Crystal record: Cu2Zn3 (Fdd2)

The starting structure is a calculated one from the Alexandria database (agm003205057).

Method
The geometry is from r2SCAN (our DFT code, 500 eV cutoff) under symmetry constraints. Values from PBEsol (our DFT code) and the machine-learned potential PET-OMAD-S follow a separate relaxation.

Computing times, on virtual CPUs of a shared AMD EPYC server
Method | k-points | One run
r2SCAN (our DFT code) | 8×8×8 | 2.4 min on 1 CPU
r2SCAN (VASP) | 8×8×8 | not given
PBEsol (our DFT code) | 8×8×8 | 1.7 min on 1 CPU
r2SCAN (our DFT code, second run) | 8×8×8 | 94 s on 1 CPU
HSE06 (our DFT code) | 8×8×8 | 1.7 min on 12 CPUs
HSEsol (our DFT code) | 8×8×8 | 96 s on 12 CPUs
PET-OMAD-S | n/a | under 1 s on 1 CPU
One run is the wall time to compute the 10-atom cell from scratch, at fixed geometry with those k-points, plus any analysis of its bands, orbitals and charges, which differs between methods.

The density of states is a broadened average over interpolated bands, and can be 20% or more from the value at the Fermi level itself.

Structure
data_Cu2Zn3
_symmetry_space_group_name_H-M 'Fdd2'
_symmetry_Int_Tables_number 43
_cell_length_a 8.717
_cell_length_b 12.368
_cell_length_c 4.745
_cell_angle_alpha 90
_cell_angle_beta 90
_cell_angle_gamma 90
loop_
_atom_site_label
_atom_site_fract_x
_atom_site_fract_y
_atom_site_fract_z
Cu1 0.2228 0.0493 0.2504
Zn1 0 0 0.9467
Zn2 0.2045 0.1486 0.7146

Properties
Formation energy (eV/atom): r2SCAN gives −0.060, PBEsol gives −0.060, PET-OMAD-S gives −0.081
Volume per atom (Å³): r2SCAN gives 12.79, PBEsol gives 12.64, PET-OMAD-S gives 12.63
Density of states at E_F (states/eV per atom): r2SCAN gives 0.22, PBEsol gives 0.23
Highest phonon at Γ (cm⁻¹): PBEsol gives 246, PET-OMAD-S gives 239

It has no band gap in r2SCAN. It has none in HSE06 or HSEsol either.

Stability
At 0 K, PBEsol finds a vibration that is very soft or unstable.